Crystal record: NbSiC2 (P63mc)

NbSiC2 was derived from HfSiC2 (P63mc; itself made from SiC by substitution) by replacing Hf by Nb.

Method
PBEsol: plane-wave DFT, gave the structure
PET-OMAD-S: machine-learned potential, relaxed for itself
r2SCAN: meta-GGA DFT, relaxed for itself

Computing times, on virtual CPUs of a shared Intel Xeon (Granite Rapids) server
Method | k-points | One run
PBEsol | 13×13×4 | 43 s on 1 CPU
r2SCAN | 13×13×4 | 29 s on 1 CPU
PET-OMAD-S | n/a | 1.7 s on 1 CPU
One run is the wall time to compute the 8-atom cell from scratch, at fixed geometry with those k-points, plus any analysis of its bands, orbitals and charges, which differs between methods.

The density of states is a broadened average over interpolated bands, and can be 20% or more from the value at the Fermi level itself. The formation energy's elemental references include diamond-cubic C.

Structure
{"space_group": "P63mc (No. 186)", "abc_angstrom": [3.202, 3.202, 10.972], "angles": [90, 90, 120], "sites": [["C", "2b", 0.3333, 0.6667, 0.2635], ["C", "2a", 0, 0, 0.4863], ["Si", "2b", 0.3333, 0.6667, 0.4409], ["Nb", "2a", 0, 0, 0.1853]]}

Properties
Property | PBEsol | PET-OMAD-S | r2SCAN
Formation energy (eV/atom) | 0.137 | 0.116 | 0.032
Volume per atom (Å³) | 12.18 | 12.21 | 12.33
Bulk modulus (GPa) | 201 | 192 | n/a
Density of states at E_F (states/eV per atom) | 0.41 | n/a | 0.38
Shear modulus (GPa) | 94 | 76 | n/a
Highest phonon at Γ (cm⁻¹) | 705 | 717 | 715

It has no band gap in PBEsol, and the states at the Fermi level are mainly Nb d.

Stability
At 0 K, PBEsol finds no imaginary vibration at the zone centre. In PBEsol it is unstable against its elements.